Relaxed structures: In4AsSb3

In In4AsSb3, one As atom in 4 was replaced by P or S. All runs used one cell of 32 atoms, in which the atoms and the lattice relaxed.

In4AsSb3 (P-1), relaxed in r2SCAN:
{"group": "P-1", "cell": {"a": 4.197, "b": 7.334, "c": 7.405, "alpha": 99.44, "beta": 106.4, "gamma": 90.08}, "sites": [["As", "1e", 0.5, 0.5, 0], ["In", "2i", 0.1148, 0.388, 0.2296], ["In", "2i", 0.3788, 0.1441, 0.755], ["Sb", "1a", 0, 0, 0], ["Sb", "2i", 0.2504, 0.7469, 0.5036]]}

P substituting for As in In4AsSb3 (P-1), 1 in 4, relaxed in r2SCAN:
{"group": "P-1", "cell": {"a": 9.483, "b": 9.523, "c": 11.12, "alpha": 75.2, "beta": 65.58, "gamma": 71.46}, "sites": [["As", "1d", 0.5, 0, 0], ["As", "2i", 0.2496, 0.2502, 0.7496], ["In", "2i", 0.0232, 0.239, 0.4157], ["In", "2i", 0.0732, 0.6523, 0.2404], ["In", "2i", 0.1745, 0.0954, 0.0179], ["In", "2i", 0.2252, 0.5199, 0.8372], ["In", "2i", 0.2747, 0.9782, 0.6651], ["In", "2i", 0.3161, 0.4074, 0.4827], ["In", "2i", 0.4258, 0.8449, 0.2679], ["In", "2i", 0.4761, 0.2693, 0.086], ["P", "1g", 0, 0.5, 0.5], ["Sb", "2i", 0.066, 0.9369, 0.3119], ["Sb", "2i", 0.1259, 0.3758, 0.1256], ["Sb", "2i", 0.1826, 0.8124, 0.9413], ["Sb", "2i", 0.3158, 0.6846, 0.5602], ["Sb", "2i", 0.3736, 0.1257, 0.3768], ["Sb", "2i", 0.4325, 0.5622, 0.1911]]}

P substituting for As in In4AsSb3 (P-1), 1 in 4, relaxed in PBEsol:
{"group": "P-1", "cell": {"a": 9.414, "b": 9.441, "c": 10.948, "alpha": 75.18, "beta": 66.57, "gamma": 71.0}, "sites": [["As", "1d", 0.5, 0, 0], ["As", "2i", 0.2494, 0.249, 0.7502], ["In", "2i", 0.0223, 0.2394, 0.416], ["In", "2i", 0.0718, 0.6533, 0.2414], ["In", "2i", 0.1754, 0.0943, 0.0181], ["In", "2i", 0.2252, 0.5191, 0.837], ["In", "2i", 0.2745, 0.9772, 0.666], ["In", "2i", 0.3145, 0.4073, 0.4836], ["In", "2i", 0.4267, 0.8441, 0.2674], ["In", "2i", 0.4759, 0.2689, 0.0863], ["P", "1g", 0, 0.5, 0.5], ["Sb", "2i", 0.0679, 0.941, 0.3121], ["Sb", "2i", 0.1254, 0.3757, 0.126], ["Sb", "2i", 0.1803, 0.8085, 0.9434], ["Sb", "2i", 0.3198, 0.6864, 0.5592], ["Sb", "2i", 0.3734, 0.125, 0.377], ["Sb", "2i", 0.4306, 0.5595, 0.1915]]}

P substituting for As in In4AsSb3 (P-1), 1 in 4, relaxed in HSE06:
{"group": "P-1", "cell": {"a": 9.49, "b": 9.512, "c": 11.08, "alpha": 75.14, "beta": 65.67, "gamma": 70.8}, "sites": [["As", "1d", 0.5, 0, 0], ["As", "2i", 0.2493, 0.2497, 0.7501], ["In", "2i", 0.0235, 0.2404, 0.4158], ["In", "2i", 0.0723, 0.6521, 0.2416], ["In", "2i", 0.1751, 0.0954, 0.0178], ["In", "2i", 0.2252, 0.5191, 0.8369], ["In", "2i", 0.2744, 0.9785, 0.6659], ["In", "2i", 0.3145, 0.4067, 0.4835], ["In", "2i", 0.4271, 0.8449, 0.2672], ["In", "2i", 0.4762, 0.2687, 0.0855], ["P", "1g", 0, 0.5, 0.5], ["Sb", "2i", 0.0661, 0.937, 0.3126], ["Sb", "2i", 0.1262, 0.3761, 0.1255], ["Sb", "2i", 0.183, 0.8119, 0.9412], ["Sb", "2i", 0.3154, 0.6835, 0.5601], ["Sb", "2i", 0.3733, 0.1254, 0.3778], ["Sb", "2i", 0.4323, 0.5616, 0.1916]]}

S substituting for As in In4AsSb3 (P-1), 1 in 4, relaxed in r2SCAN:
{"group": "P-1", "cell": {"a": 9.494, "b": 9.54, "c": 11.132, "alpha": 75.51, "beta": 65.33, "gamma": 71.6}, "sites": [["As", "1d", 0.5, 0, 0], ["As", "2i", 0.2491, 0.2516, 0.7495], ["In", "2i", 0.0262, 0.2316, 0.4128], ["In", "2i", 0.0753, 0.6538, 0.2321], ["In", "2i", 0.1739, 0.0937, 0.0181], ["In", "2i", 0.2269, 0.5201, 0.8375], ["In", "2i", 0.2741, 0.9807, 0.6641], ["In", "2i", 0.325, 0.4033, 0.4828], ["In", "2i", 0.4252, 0.8438, 0.2678], ["In", "2i", 0.477, 0.2699, 0.0847], ["S", "1g", 0, 0.5, 0.5], ["Sb", "2i", 0.0655, 0.93, 0.3131], ["Sb", "2i", 0.1254, 0.375, 0.1274], ["Sb", "2i", 0.1838, 0.8133, 0.9365], ["Sb", "2i", 0.3109, 0.6817, 0.5603], ["Sb", "2i", 0.3732, 0.1261, 0.3782], ["Sb", "2i", 0.4295, 0.5604, 0.193]]}

S substituting for As in In4AsSb3 (P-1), 1 in 4, relaxed in PBEsol:
{"group": "P-1", "cell": {"a": 9.431, "b": 9.468, "c": 10.991, "alpha": 75.5, "beta": 65.61, "gamma": 71.22}, "sites": [["As", "1d", 0.5, 0, 0], ["As", "2i", 0.2497, 0.2495, 0.7497], ["In", "2i", 0.0257, 0.2327, 0.413], ["In", "2i", 0.074, 0.6541, 0.233], ["In", "2i", 0.1744, 0.092, 0.0187], ["In", "2i", 0.227, 0.5182, 0.8373], ["In", "2i", 0.275, 0.9789, 0.6632], ["In", "2i", 0.3222, 0.4036, 0.4832], ["In", "2i", 0.4257, 0.8433, 0.2677], ["In", "2i", 0.4768, 0.2693, 0.0848], ["S", "1g", 0, 0.5, 0.5], ["Sb", "2i", 0.0676, 0.9331, 0.3126], ["Sb", "2i", 0.1248, 0.3747, 0.1269], ["Sb", "2i", 0.1821, 0.8101, 0.937], ["Sb", "2i", 0.3138, 0.6835, 0.5597], ["Sb", "2i", 0.3734, 0.1258, 0.3772], ["Sb", "2i", 0.4282, 0.5584, 0.1931]]}

S substituting for As in In4AsSb3 (P-1), 1 in 4, relaxed in HSE06:
{"group": "P-1", "cell": {"a": 9.496, "b": 9.536, "c": 11.094, "alpha": 75.63, "beta": 65.18, "gamma": 71.12}, "sites": [["As", "1d", 0.5, 0, 0], ["As", "2i", 0.2493, 0.2508, 0.7499], ["In", "2i", 0.0261, 0.2332, 0.4127], ["In", "2i", 0.0749, 0.6531, 0.2323], ["In", "2i", 0.1741, 0.0931, 0.018], ["In", "2i", 0.227, 0.519, 0.8373], ["In", "2i", 0.2741, 0.9812, 0.6647], ["In", "2i", 0.3233, 0.4016, 0.4835], ["In", "2i", 0.4259, 0.8432, 0.2671], ["In", "2i", 0.4774, 0.2692, 0.0838], ["S", "1g", 0, 0.5, 0.5], ["Sb", "2i", 0.0649, 0.9285, 0.3141], ["Sb", "2i", 0.1256, 0.3747, 0.1276], ["Sb", "2i", 0.184, 0.8125, 0.9359], ["Sb", "2i", 0.311, 0.6787, 0.5601], ["Sb", "2i", 0.3727, 0.1252, 0.3788], ["Sb", "2i", 0.4294, 0.5593, 0.1937]]}
